Relaxed structures: BaRh2Cd

In BaRh2Cd, every Rh atom was replaced by Ni, Ru, Ir or Pt. Each began in the structure of BaRh2Cd, and the atoms and the lattice relaxed within its symmetry.

BaRh2Cd (R-3m), relaxed in PBEsol (our DFT code):
{"group": "R-3m", "cell": {"a": 4.617, "c": 16.088}, "sites": [["Ba", "3a", 0, 0, 0], ["Cd", "3b", 0, 0, 0.5], ["Rh", "6c", 0, 0, 0.176]]}

BaRh2Cd (R-3m), relaxed in LDA (VASP):
{"group": "R-3m", "cell": {"a": 4.584, "c": 15.884}, "sites": [["Ba", "3a", 0, 0, 0], ["Cd", "3b", 0, 0, 0.5], ["Rh", "6c", 0, 0, 0.1761]]}

BaRh2Cd (R-3m), relaxed in rMS-RPBEl (VASP):
{"group": "R-3m", "cell": {"a": 4.663, "c": 16.498}, "sites": [["Ba", "3a", 0, 0, 0], ["Cd", "3b", 0, 0, 0.5], ["Rh", "6c", 0, 0, 0.1752]]}

BaNi2Cd (R-3m), relaxed in PBEsol (our DFT code):
{"group": "R-3m", "cell": {"a": 4.403, "c": 15.81}, "sites": [["Ba", "3a", 0, 0, 0], ["Cd", "3b", 0, 0, 0.5], ["Ni", "6c", 0, 0, 0.1806]]}

BaNi2Cd (R-3m), relaxed in LDA (VASP):
{"group": "R-3m", "cell": {"a": 4.362, "c": 15.534}, "sites": [["Ba", "3a", 0, 0, 0], ["Cd", "3b", 0, 0, 0.5], ["Ni", "6c", 0, 0, 0.1807]]}

BaNi2Cd (R-3m), relaxed in rMS-RPBEl (VASP):
{"group": "R-3m", "cell": {"a": 4.461, "c": 16.195}, "sites": [["Ba", "3a", 0, 0, 0], ["Cd", "3b", 0, 0, 0.5], ["Ni", "6c", 0, 0, 0.1797]]}

BaNi2Cd (R-3m), relaxed in HSE06 (our DFT code):
{"group": "R-3m", "cell": {"a": 4.471, "c": 15.948}, "sites": [["Ba", "3a", 0, 0, 0], ["Cd", "3b", 0, 0, 0.5], ["Ni", "6c", 0, 0, 0.1824]]}

BaRu2Cd (R-3m), relaxed in PBEsol (our DFT code):
{"group": "R-3m", "cell": {"a": 4.554, "c": 16.937}, "sites": [["Ba", "3a", 0, 0, 0], ["Cd", "3b", 0, 0, 0.5], ["Ru", "6c", 0, 0, 0.1752]]}

BaRu2Cd (R-3m), relaxed in LDA (VASP):
{"group": "R-3m", "cell": {"a": 4.523, "c": 16.753}, "sites": [["Ba", "3a", 0, 0, 0], ["Cd", "3b", 0, 0, 0.5], ["Ru", "6c", 0, 0, 0.1751]]}

BaRu2Cd (R-3m), relaxed in rMS-RPBEl (VASP):
{"group": "R-3m", "cell": {"a": 4.595, "c": 17.376}, "sites": [["Ba", "3a", 0, 0, 0], ["Cd", "3b", 0, 0, 0.5], ["Ru", "6c", 0, 0, 0.1742]]}

BaRu2Cd (R-3m), relaxed in HSE06 (our DFT code):
{"group": "R-3m", "cell": {"a": 4.568, "c": 17.252}, "sites": [["Ba", "3a", 0, 0, 0], ["Cd", "3b", 0, 0, 0.5], ["Ru", "6c", 0, 0, 0.1752]]}

BaIr2Cd (R-3m), relaxed in PBEsol (our DFT code):
{"group": "R-3m", "cell": {"a": 4.607, "c": 16.564}, "sites": [["Ba", "3a", 0, 0, 0], ["Cd", "3b", 0, 0, 0.5], ["Ir", "6c", 0, 0, 0.1748]]}

BaIr2Cd (R-3m), relaxed in LDA (VASP):
{"group": "R-3m", "cell": {"a": 4.59, "c": 16.384}, "sites": [["Ba", "3a", 0, 0, 0], ["Cd", "3b", 0, 0, 0.5], ["Ir", "6c", 0, 0, 0.175]]}

BaIr2Cd (R-3m), relaxed in rMS-RPBEl (VASP):
{"group": "R-3m", "cell": {"a": 4.631, "c": 16.913}, "sites": [["Ba", "3a", 0, 0, 0], ["Cd", "3b", 0, 0, 0.5], ["Ir", "6c", 0, 0, 0.1738]]}

BaIr2Cd (R-3m), relaxed in HSE06 (our DFT code):
{"group": "R-3m", "cell": {"a": 4.636, "c": 16.672}, "sites": [["Ba", "3a", 0, 0, 0], ["Cd", "3b", 0, 0, 0.5], ["Ir", "6c", 0, 0, 0.1741]]}

BaPt2Cd (R-3m), relaxed in PBEsol (our DFT code):
{"group": "R-3m", "cell": {"a": 4.663, "c": 16.068}, "sites": [["Ba", "3a", 0, 0, 0], ["Cd", "3b", 0, 0, 0.5], ["Pt", "6c", 0, 0, 0.1884]]}

BaPt2Cd (R-3m), relaxed in LDA (VASP):
{"group": "R-3m", "cell": {"a": 4.632, "c": 15.872}, "sites": [["Ba", "3a", 0, 0, 0], ["Cd", "3b", 0, 0, 0.5], ["Pt", "6c", 0, 0, 0.1893]]}

BaPt2Cd (R-3m), relaxed in rMS-RPBEl (VASP):
{"group": "R-3m", "cell": {"a": 4.707, "c": 16.486}, "sites": [["Ba", "3a", 0, 0, 0], ["Cd", "3b", 0, 0, 0.5], ["Pt", "6c", 0, 0, 0.1851]]}

BaPt2Cd (R-3m), relaxed in HSE06 (our DFT code):
{"group": "R-3m", "cell": {"a": 4.712, "c": 16.268}, "sites": [["Ba", "3a", 0, 0, 0], ["Cd", "3b", 0, 0, 0.5], ["Pt", "6c", 0, 0, 0.1888]]}

BaNi2Cd (R-3m), held on the lattice of BaRh2Cd, relaxed in r2SCAN (our DFT code):
{"group": "R-3m", "cell": {"a": 4.651, "c": 16.319}, "sites": [["Ba", "3a", 0, 0, 0], ["Cd", "3b", 0, 0, 0.5], ["Ni", "6c", 0, 0, 0.177]]}

BaNi2Cd (R-3m), held on the lattice of BaRh2Cd, relaxed in PBEsol (our DFT code):
{"group": "R-3m", "cell": {"a": 4.617, "c": 16.089}, "sites": [["Ba", "3a", 0, 0, 0], ["Cd", "3b", 0, 0, 0.5], ["Ni", "6c", 0, 0, 0.1773]]}

BaNi2Cd (R-3m), held on the lattice of BaRh2Cd, relaxed in LDA (VASP):
{"group": "R-3m", "cell": {"a": 4.584, "c": 15.884}, "sites": [["Ba", "3a", 0, 0, 0], ["Cd", "3b", 0, 0, 0.5], ["Ni", "6c", 0, 0, 0.1767]]}

BaNi2Cd (R-3m), held on the lattice of BaRh2Cd, relaxed in rMS-RPBEl (VASP):
{"group": "R-3m", "cell": {"a": 4.663, "c": 16.497}, "sites": [["Ba", "3a", 0, 0, 0], ["Cd", "3b", 0, 0, 0.5], ["Ni", "6c", 0, 0, 0.178]]}

BaNi2Cd (R-3m), held on the lattice of BaRh2Cd, relaxed in HSE06 (our DFT code):
{"group": "R-3m", "cell": {"a": 4.663, "c": 16.191}, "sites": [["Ba", "3a", 0, 0, 0], ["Cd", "3b", 0, 0, 0.5], ["Ni", "6c", 0, 0, 0.1794]]}
